Relaxed structures: Zr2InAl

In Zr2InAl, a fraction x of the Zr atoms was replaced by Sc. Every composition used one cell of 8 atoms with 4 of these sites, and the atoms and the lattice relaxed.

Zr2InAl (P4/mmm), relaxed in MS-B86bl (VASP):
{"group": "P4/mmm", "cell": {"a": 3.08, "c": 8.688}, "sites": [["Al", "1d", 0.5, 0.5, 0.5], ["In", "1c", 0.5, 0.5, 0], ["Zr", "2g", 0, 0, 0.2674]]}

Zr2InAl (P4/mmm), relaxed in vdW-DF-cx (SIESTA):
{"group": "P4/mmm", "cell": {"a": 3.059, "c": 8.663}, "sites": [["Al", "1d", 0.5, 0.5, 0.5], ["In", "1c", 0.5, 0.5, 0], ["Zr", "2g", 0, 0, 0.268]]}

Zr3ScIn2Al2 (I4mm), relaxed in PBEsol (our DFT code):
{"group": "I4mm", "cell": {"a": 4.304, "c": 17.262}, "sites": [["Al", "4b", 0, 0.5, 0.2497], ["In", "4b", 0, 0.5, 0.0004], ["Sc", "2a", 0, 0, 0.1328], ["Zr", "2a", 0, 0, 0.3681], ["Zr", "2a", 0, 0, 0.6345], ["Zr", "2a", 0, 0, 0.8644]]}

Zr3ScIn2Al2 (I4mm), relaxed in MS-B86bl (VASP):
{"group": "I4mm", "cell": {"a": 4.359, "c": 17.417}, "sites": [["Al", "4b", 0, 0.5, 0.25], ["In", "4b", 0, 0.5, 0.0001], ["Sc", "2a", 0, 0, 0.1325], ["Zr", "2a", 0, 0, 0.3687], ["Zr", "2a", 0, 0, 0.6343], ["Zr", "2a", 0, 0, 0.8643]]}

Zr3ScIn2Al2 (I4mm), relaxed in HSE06 (our DFT code):
{"group": "I4mm", "cell": {"a": 4.337, "c": 17.437}, "sites": [["Al", "4b", 0, 0.5, 0.2498], ["In", "4b", 0, 0.5, 0.0003], ["Sc", "2a", 0, 0, 0.1333], ["Zr", "2a", 0, 0, 0.368], ["Zr", "2a", 0, 0, 0.6352], ["Zr", "2a", 0, 0, 0.8633]]}

ZrScInAl (I4/mmm), relaxed in PBEsol (our DFT code):
{"group": "I4/mmm", "cell": {"a": 4.331, "c": 17.082}, "sites": [["Al", "4d", 0, 0.5, 0.25], ["In", "4c", 0, 0.5, 0], ["Sc", "4e", 0, 0, 0.1356], ["Zr", "4e", 0, 0, 0.3702]]}

ZrScInAl (I4/mmm), relaxed in MS-B86bl (VASP):
{"group": "I4/mmm", "cell": {"a": 4.396, "c": 17.224}, "sites": [["Al", "4d", 0, 0.5, 0.25], ["In", "4c", 0, 0.5, 0], ["Sc", "4e", 0, 0, 0.1353], ["Zr", "4e", 0, 0, 0.371]]}

ZrScInAl (I4/mmm), relaxed in HSE06 (our DFT code):
{"group": "I4/mmm", "cell": {"a": 4.369, "c": 17.261}, "sites": [["Al", "4d", 0, 0.5, 0.25], ["In", "4c", 0, 0.5, 0], ["Sc", "4e", 0, 0, 0.1365], ["Zr", "4e", 0, 0, 0.3707]]}

ZrScInAl (I4/mmm), relaxed in vdW-DF-cx (SIESTA):
{"group": "I4/mmm", "cell": {"a": 4.35, "c": 17.2}, "sites": [["Al", "4d", 0, 0.5, 0.25], ["In", "4c", 0, 0.5, 0], ["Sc", "4e", 0, 0, 0.1353], ["Zr", "4e", 0, 0, 0.3701]]}

ZrSc3In2Al2 (I4mm), relaxed in PBEsol (our DFT code):
{"group": "I4mm", "cell": {"a": 4.352, "c": 16.994}, "sites": [["Al", "4b", 0, 0.5, 0.2506], ["In", "4b", 0, 0.5, 0.4999], ["Sc", "2a", 0, 0, 0.1277], ["Sc", "2a", 0, 0, 0.3675], ["Sc", "2a", 0, 0, 0.6363], ["Zr", "2a", 0, 0, 0.8675]]}

ZrSc3In2Al2 (I4mm), relaxed in MS-B86bl (VASP):
{"group": "I4mm", "cell": {"a": 4.425, "c": 17.132}, "sites": [["Al", "4b", 0, 0.5, 0.2509], ["In", "4b", 0, 0.5, 0.4996], ["Sc", "2a", 0, 0, 0.127], ["Sc", "2a", 0, 0, 0.3684], ["Sc", "2a", 0, 0, 0.6358], ["Zr", "2a", 0, 0, 0.8678]]}

ZrSc3In2Al2 (I4mm), relaxed in HSE06 (our DFT code):
{"group": "I4mm", "cell": {"a": 4.393, "c": 17.19}, "sites": [["Al", "4b", 0, 0.5, 0.251], ["In", "4b", 0, 0.5, 0.4996], ["Sc", "2a", 0, 0, 0.1267], ["Sc", "2a", 0, 0, 0.3668], ["Sc", "2a", 0, 0, 0.6385], ["Zr", "2a", 0, 0, 0.8669]]}

Sc2InAl (P4/mmm), relaxed in r2SCAN (our DFT code):
{"group": "P4/mmm", "cell": {"a": 3.144, "c": 8.416}, "sites": [["Al", "1d", 0.5, 0.5, 0.5], ["In", "1c", 0.5, 0.5, 0], ["Sc", "2g", 0, 0, 0.2645]]}

Sc2InAl (P4/mmm), relaxed in PBEsol (our DFT code):
{"group": "P4/mmm", "cell": {"a": 3.131, "c": 8.258}, "sites": [["Al", "1d", 0.5, 0.5, 0.5], ["In", "1c", 0.5, 0.5, 0], ["Sc", "2g", 0, 0, 0.2631]]}

Sc2InAl (P4/mmm), relaxed in MS-B86bl (VASP):
{"group": "P4/mmm", "cell": {"a": 3.173, "c": 8.416}, "sites": [["Al", "1d", 0.5, 0.5, 0.5], ["In", "1c", 0.5, 0.5, 0], ["Sc", "2g", 0, 0, 0.2627]]}

Sc2InAl (P4/mmm), relaxed in HSE06 (our DFT code):
{"group": "P4/mmm", "cell": {"a": 3.141, "c": 8.456}, "sites": [["Al", "1d", 0.5, 0.5, 0.5], ["In", "1c", 0.5, 0.5, 0], ["Sc", "2g", 0, 0, 0.2661]]}

Sc2InAl (P4/mmm), relaxed in vdW-DF-cx (SIESTA):
{"group": "P4/mmm", "cell": {"a": 3.132, "c": 8.39}, "sites": [["Al", "1d", 0.5, 0.5, 0.5], ["In", "1c", 0.5, 0.5, 0], ["Sc", "2g", 0, 0, 0.2636]]}
